Relaxed structures: Cd2GeSiAs4

Hydrostatic pressure was applied to Cd2GeSiAs4. The atoms and the lattice relaxed at each pressure.

Cd2GeSiAs4 (I-4), relaxed in HSE06 (our DFT code):
{"group": "I-4", "cell": {"a": 5.952, "c": 11.137}, "sites": [["As", "8g", 0.215, 0.2558, 0.3722], ["Cd", "2a", 0, 0, 0], ["Cd", "2d", 0, 0.5, 0.75], ["Ge", "2b", 0, 0, 0.5], ["Si", "2c", 0, 0.5, 0.25]]}

Cd2GeSiAs4 (I-4), relaxed in SG4 (VASP):
{"group": "I-4", "cell": {"a": 5.917, "c": 11.088}, "sites": [["As", "8g", 0.2176, 0.2558, 0.3721], ["Cd", "2a", 0, 0, 0], ["Cd", "2d", 0, 0.5, 0.75], ["Ge", "2b", 0, 0, 0.5], ["Si", "2c", 0, 0.5, 0.25]]}

Cd2GeSiAs4 (I-4), at 1.5 GPa, relaxed in HSE06 (our DFT code):
{"group": "I-4", "cell": {"a": 5.912, "c": 11.041}, "sites": [["As", "8g", 0.2154, 0.2557, 0.3722], ["Cd", "2a", 0, 0, 0], ["Cd", "2d", 0, 0.5, 0.75], ["Ge", "2b", 0, 0, 0.5], ["Si", "2c", 0, 0.5, 0.25]]}

Cd2GeSiAs4 (I-4), at 1.5 GPa, relaxed in PBEsol (our DFT code):
{"group": "I-4", "cell": {"a": 5.869, "c": 11.037}, "sites": [["As", "8g", 0.219, 0.2558, 0.3721], ["Cd", "2a", 0, 0, 0], ["Cd", "2d", 0, 0.5, 0.75], ["Ge", "2b", 0, 0, 0.5], ["Si", "2c", 0, 0.5, 0.25]]}

Cd2GeSiAs4 (I-4), at 1.5 GPa, relaxed in r2SCAN (our DFT code):
{"group": "I-4", "cell": {"a": 5.911, "c": 11.02}, "sites": [["As", "8g", 0.2158, 0.2557, 0.3721], ["Cd", "2a", 0, 0, 0], ["Cd", "2d", 0, 0.5, 0.75], ["Ge", "2b", 0, 0, 0.5], ["Si", "2c", 0, 0.5, 0.25]]}

Cd2GeSiAs4 (I-4), at 1.5 GPa, relaxed in SG4 (VASP):
{"group": "I-4", "cell": {"a": 5.878, "c": 10.988}, "sites": [["As", "8g", 0.2179, 0.2557, 0.3721], ["Cd", "2a", 0, 0, 0], ["Cd", "2d", 0, 0.5, 0.75], ["Ge", "2b", 0, 0, 0.5], ["Si", "2c", 0, 0.5, 0.25]]}

Cd2GeSiAs4 (I-4), at 3 GPa, relaxed in HSE06 (our DFT code):
{"group": "I-4", "cell": {"a": 5.877, "c": 10.952}, "sites": [["As", "8g", 0.2157, 0.2556, 0.3722], ["Cd", "2a", 0, 0, 0], ["Cd", "2d", 0, 0.5, 0.75], ["Ge", "2b", 0, 0, 0.5], ["Si", "2c", 0, 0.5, 0.25]]}

Cd2GeSiAs4 (I-4), at 3 GPa, relaxed in PBEsol (our DFT code):
{"group": "I-4", "cell": {"a": 5.834, "c": 10.945}, "sites": [["As", "8g", 0.2192, 0.2557, 0.3721], ["Cd", "2a", 0, 0, 0], ["Cd", "2d", 0, 0.5, 0.75], ["Ge", "2b", 0, 0, 0.5], ["Si", "2c", 0, 0.5, 0.25]]}

Cd2GeSiAs4 (I-4), at 3 GPa, relaxed in SG4 (VASP):
{"group": "I-4", "cell": {"a": 5.845, "c": 10.894}, "sites": [["As", "8g", 0.2181, 0.2556, 0.3721], ["Cd", "2a", 0, 0, 0], ["Cd", "2d", 0, 0.5, 0.75], ["Ge", "2b", 0, 0, 0.5], ["Si", "2c", 0, 0.5, 0.25]]}

Cd2GeSiAs4 (I-4), at 6 GPa, relaxed in HSE06 (our DFT code):
{"group": "I-4", "cell": {"a": 5.816, "c": 10.788}, "sites": [["As", "8g", 0.2162, 0.2554, 0.3722], ["Cd", "2a", 0, 0, 0], ["Cd", "2d", 0, 0.5, 0.75], ["Ge", "2b", 0, 0, 0.5], ["Si", "2c", 0, 0.5, 0.25]]}

Cd2GeSiAs4 (I-4), at 6 GPa, relaxed in PBEsol (our DFT code):
{"group": "I-4", "cell": {"a": 5.775, "c": 10.776}, "sites": [["As", "8g", 0.2196, 0.2555, 0.3722], ["Cd", "2a", 0, 0, 0], ["Cd", "2d", 0, 0.5, 0.75], ["Ge", "2b", 0, 0, 0.5], ["Si", "2c", 0, 0.5, 0.25]]}

Cd2GeSiAs4 (I-4), at 6 GPa, relaxed in r2SCAN (our DFT code):
{"group": "I-4", "cell": {"a": 5.816, "c": 10.763}, "sites": [["As", "8g", 0.2164, 0.2554, 0.3722], ["Cd", "2a", 0, 0, 0], ["Cd", "2d", 0, 0.5, 0.75], ["Ge", "2b", 0, 0, 0.5], ["Si", "2c", 0, 0.5, 0.25]]}

Cd2GeSiAs4 (I-4), at 6 GPa, relaxed in SG4 (VASP):
{"group": "I-4", "cell": {"a": 5.79, "c": 10.713}, "sites": [["As", "8g", 0.2185, 0.2554, 0.3722], ["Cd", "2a", 0, 0, 0], ["Cd", "2d", 0, 0.5, 0.75], ["Ge", "2b", 0, 0, 0.5], ["Si", "2c", 0, 0.5, 0.25]]}

Cd2GeSiAs4 (I-4), at 6 GPa, relaxed in LDA (CP2K):
{"group": "I-4", "cell": {"a": 5.731, "c": 10.742}, "sites": [["As", "8g", 0.219, 0.2547, 0.3726], ["Cd", "2a", 0, 0, 0], ["Cd", "2d", 0, 0.5, 0.75], ["Ge", "2b", 0, 0, 0.5], ["Si", "2c", 0, 0.5, 0.25]]}
